Relaxed structures: ErS

In ErS, one Er atom in 16 was replaced by Ti, Y or La. All runs used one cell of 32 atoms, in which the atoms and the lattice relaxed.

ErS (Fm-3m), spin-polarized, not the ground state, relaxed in PBEsol (our DFT code):
{"group": "Fm-3m", "cell": {"a": 5.465}, "sites": [["Er", "4a", 0, 0, 0], ["S", "4b", 0, 0, 0.5]]}

ErS (Fm-3m), spin-polarized, not the ground state, relaxed in BEEF-vdW (VASP):
{"group": "Fm-3m", "cell": {"a": 5.643}, "sites": [["Er", "4a", 0, 0, 0], ["S", "4b", 0, 0, 0.5]]}

ErS (Fm-3m), spin-polarized, not the ground state, relaxed in r2SCAN (our DFT code):
{"group": "Fm-3m", "cell": {"a": 5.526}, "sites": [["Er", "4a", 0, 0, 0], ["S", "4b", 0, 0, 0.5]]}

La substituting for Er in ErS (Fm-3m), 1 in 16, spin-polarized, not the ground state, relaxed in PBEsol (our DFT code):
{"group": "Im-3m", "cell": {"a": 10.995}, "sites": [["Er", "6b", 0, 0, 0.5], ["Er", "24h", 0, 0.25, 0.25], ["La", "2a", 0, 0, 0], ["S", "8c", 0.25, 0.25, 0.25], ["S", "12d", 0, 0.25, 0.5], ["S", "12e", 0, 0, 0.2575]]}
